Relaxed structures: RbHgGaF6

One point defect at a time was put into RbHgGaF6: F vacancy; F interstitial; He interstitial. The perfect cell has 27 atoms. Its lattice was held, and the atoms relaxed.

RbHgGaF6 (P312), relaxed in r2SCAN:
{"group": "P312", "cell": {"a": 5.71, "c": 5.804}, "sites": [["F", "6l", 0.4016, 0.0524, 0.6871], ["Ga", "1f", "2/3", "1/3", 0.5], ["Hg", "1d", "1/3", "2/3", 0.5], ["Rb", "1a", 0, 0, 0]]}

RbHgGaF6 (P312), relaxed in PBEsol:
{"group": "P312", "cell": {"a": 5.708, "c": 5.813}, "sites": [["F", "6l", 0.4008, 0.0509, 0.6882], ["Ga", "1f", "2/3", "1/3", 0.5], ["Hg", "1d", "1/3", "2/3", 0.5], ["Rb", "1a", 0, 0, 0]]}

A neutral F vacancy in RbHgGaF6 (P312), 27-atom cell, spin-polarized, relaxed in r2SCAN (doubtful: the result may have an error that comes from the set-up or the analysis):
26
Lattice="2.8548 -4.9447 -5.8038 -5.7097 0 -5.8038 2.8548 4.9447 -5.8038" pbc="T T T"
F -0.966 1.147 -14.182
F -0.962 -2.09 -13.122
Rb -0.144 0.228 -11.571
Rb -2.754 -4.758 -11.363
F 3.183 0.01 -10.257
F -1.56 -2.539 -10.071
F 1.354 2.038 -9.863
F 0.916 -1.684 -9.837
F -1.994 0.287 -9.451
F -2.065 3.021 -9.415
Ga 2.993 1.521 -9.118
Ga -0.099 -2.938 -8.968
Hg 2.972 -1.671 -8.672
Hg -3.187 -1.565 -8.706
Ga -2.775 1.651 -8.388
Hg 0.213 3.358 -8.108
F 2.991 3.051 -7.991
F 1.381 -3.233 -7.843
F 2.228 0.344 -7.837
F -1.14 -2.453 -7.535
F -3.399 0.161 -7.3
F -1.316 1.748 -7.202
Rb -0.501 -0.333 -5.581
F 1.117 -2.36 -4.585
F -2.811 0.359 -3.923
F 1.328 1.503 -3.653

A neutral F vacancy in RbHgGaF6 (P312), 27-atom cell, spin-polarized, relaxed in PBEsol (doubtful: the result may have an error that comes from the set-up or the analysis):
26
Lattice="2.8538 -4.943 -5.8131 -5.7077 0 -5.8131 2.8538 4.943 -5.8131" pbc="T T T"
F -1.021 1.267 -14.017
F -0.901 -2.044 -13.196
Rb -0.15 0.219 -11.563
Rb -2.774 -4.839 -11.44
F 3.277 0.042 -10.166
F -1.573 -2.676 -10.068
F 0.904 -1.669 -9.854
F 1.308 1.937 -9.869
F -2.064 0.256 -9.566
F -2.035 3.002 -9.538
Ga -0.064 -2.97 -8.988
Ga 2.938 1.544 -9.03
Hg 2.955 -1.666 -8.654
Hg -3.133 -1.583 -8.686
Ga -2.78 1.661 -8.485
Hg 0.186 3.364 -8.202
F 2.759 3.048 -7.893
F 1.411 -3.229 -7.825
F 2.196 0.301 -7.77
F -1.087 -2.426 -7.548
F -3.459 0.188 -7.387
F -1.296 1.692 -7.316
Rb -0.316 -0.244 -5.656
F 1.063 -2.295 -4.466
F -2.645 0.357 -3.984
F 1.303 1.57 -3.734

A neutral F interstitial in RbHgGaF6 (P312), 27-atom cell, spin-polarized, relaxed in r2SCAN:
{"group": "R32", "cell": {"a": 9.889, "c": 17.411}, "sites": [["F", "3b", 0, 0, 0.5], ["F", "18f", 0.0741, 0.2142, 0.2815], ["F", "18f", 0.0815, 0.4983, 0.2613], ["F", "18f", 0.0921, 0.2363, 0.9419], ["Ga", "9d", 0, 0.3353, 0], ["Hg", "3a", 0, 0, 0], ["Hg", "6c", 0, 0, 0.3687], ["Rb", "9e", 0, 0.6611, 0.5]]}

A neutral F interstitial in RbHgGaF6 (P312), 27-atom cell, spin-polarized, relaxed in PBEsol:
{"group": "R32", "cell": {"a": 9.886, "c": 17.439}, "sites": [["F", "3b", 0, 0, 0.5], ["F", "18f", 0.0728, 0.2133, 0.2811], ["F", "18f", 0.0799, 0.4999, 0.2619], ["F", "18f", 0.0909, 0.2333, 0.9409], ["Ga", "9d", 0, 0.3348, 0], ["Hg", "3a", 0, 0, 0], ["Hg", "6c", 0, 0, 0.3692], ["Rb", "9e", 0, 0.6618, 0.5]]}

A neutral He interstitial in RbHgGaF6 (P312), 27-atom cell, relaxed in r2SCAN:
{"group": "R32", "cell": {"a": 9.889, "c": 17.411}, "sites": [["F", "18f", 0.0805, 0.2327, 0.9366], ["F", "18f", 0.0835, 0.2364, 0.2701], ["F", "18f", 0.0857, 0.2345, 0.6064], ["Ga", "9d", 0, 0.3326, 0], ["He", "3b", 0, 0, 0.5], ["Hg", "3a", 0, 0, 0], ["Hg", "6c", 0, 0, 0.3304], ["Rb", "9e", 0, 0.6665, 0.5]]}

A neutral He interstitial in RbHgGaF6 (P312), 27-atom cell, relaxed in PBEsol:
{"group": "R32", "cell": {"a": 9.886, "c": 17.439}, "sites": [["F", "18f", 0.0805, 0.232, 0.9362], ["F", "18f", 0.0836, 0.2357, 0.2697], ["F", "18f", 0.0857, 0.2338, 0.6061], ["Ga", "9d", 0, 0.3326, 0], ["He", "3b", 0, 0, 0.5], ["Hg", "3a", 0, 0, 0], ["Hg", "6c", 0, 0, 0.3303], ["Rb", "9e", 0, 0.6662, 0.5]]}
